Crystal record: Al2Sn2Si2O11 (P-1)

This crystal was modelled from Al2Si4O11 (P-1) by replacing 50% of the Si by Sn in an ordered pattern.

How was it computed?
VASP relaxed the cell in r2SCAN+D3(BJ), with PBE PAW potentials (O, Al, Si, Sn_d), a 520 eV cutoff, Gaussian smearing of 0.02 eV. That geometry also served for the hybrid HSE06+D3(BJ) (VASP). A copy was also relaxed with rev-vdW-DF2 (VASP).

Computing times, on virtual CPUs of a shared AMD EPYC server
Method | k-points | One run
r2SCAN+D3(BJ) (VASP) | 5×5×2 | 5.1 min on 4 CPUs
rev-vdW-DF2 (VASP) | 5×5×2 | 2.9 min on 12 CPUs
HSE06+D3(BJ) (VASP) | 3×3×1 | 2.9 min on 12 CPUs
One run is the wall time to compute the 17-atom cell from scratch, at fixed geometry with those k-points, plus any analysis of its bands, orbitals and charges, which differs between methods.

Where are the atoms?
The crystal is triclinic (P-1). Its primitive cell in POSCAR format:
Al2Sn2Si2O11
1.0
5.3062 0.0176 -0.2027
2.5557 4.7722 -0.1277
1.3543 -0.2167 9.3237
O Al Sn Si
11 2 2 2
Direct
0 0 0
0.0892 0.1654 0.3648
0.9108 0.8346 0.6352
0.1126 0.4914 0.8885
0.8874 0.5086 0.1115
0.3542 0.1513 0.6261
0.6458 0.8487 0.3739
0.5775 0.5975 0.6551
0.4225 0.4025 0.3449
0.4564 0.0657 0.1273
0.5436 0.9343 0.8727
0.1829 0.1878 0.9982
0.8171 0.8122 0.0018
0.2542 0.524 0.6941
0.7458 0.476 0.3059
0.4047 0.121 0.3023
0.5953 0.879 0.6977

What does the calculation predict?
Band gap (eV): r2SCAN+D3(BJ) gives 2.49, HSE06+D3(BJ) gives 3.68, rev-vdW-DF2 gives 1.73
Formation energy (eV/atom): r2SCAN+D3(BJ) gives −2.536, rev-vdW-DF2 gives −2.434
Volume per atom (Å³): r2SCAN+D3(BJ) gives 13.94, rev-vdW-DF2 gives 14.33
Harmonic-mean electron mass (m_e): r2SCAN+D3(BJ) gives 0.511, rev-vdW-DF2 gives 0.497

In r2SCAN+D3(BJ) the gap is direct; the valence edge is mainly O p; the conduction edge is mainly Sn s, O p and O s.